Crystal record: Si5Ge2Sn3 (Cm)

The starting structure is that of Sn (Fd-3m), with 1/2 of the Sn replaced by Si and 1/5 of the Sn replaced by Ge in one ordered arrangement.

The geometry is from PBEsol (VASP, 500 eV cutoff) under symmetry constraints. Values from the machine-learned potential MACE-MPA-0 follow a separate relaxation.

Computing times, on virtual CPUs of a shared server
Method | k-points | One run
PBEsol (VASP) | 7×5×7 | 3.1 min on 4 CPUs
r2SCAN (VASP) | 7×5×7 | 2.9 min on 2 CPUs
MACE-MPA-0 | n/a | under 1 s on 1 CPU
One run is the wall time to compute the 10-atom cell from scratch, at fixed geometry with those k-points, plus any analysis of its bands, orbitals and charges, which differs between methods.

The density of states is a broadened average over interpolated bands, and can be 20% or more from the value at the Fermi level itself.

The crystal is monoclinic (Cm). Its primitive cell in extended XYZ format, in Å:
10
Lattice="0 4.0783 0 -1.5747 0 5.5358 10.7211 -2.0392 0.026" pbc="T T T"
Si 5.971 2.039 1.643
Si 3.82 2.039 2.626
Si 10.16 0 1.216
Si 7.28 2.039 3.615
Si 6.397 0 0.426
Ge 3.527 0 3.926
Ge 7.019 0 4.929
Sn 0.991 0 4.58
Sn 1.99 2.039 0.8
Sn 9.692 2.039 2.689

Formation energy (eV/atom): PBEsol gives 0.100, MACE-MPA-0 gives 0.105
Bulk modulus (GPa): MACE-MPA-0 gives 64
Density of states within 0.4 eV of E_F (states/eV per atom): PBEsol gives 0.10

At 0 K, MACE-MPA-0 finds no imaginary vibration in a supercell of 80 atoms. In PBEsol it is unstable against its elements.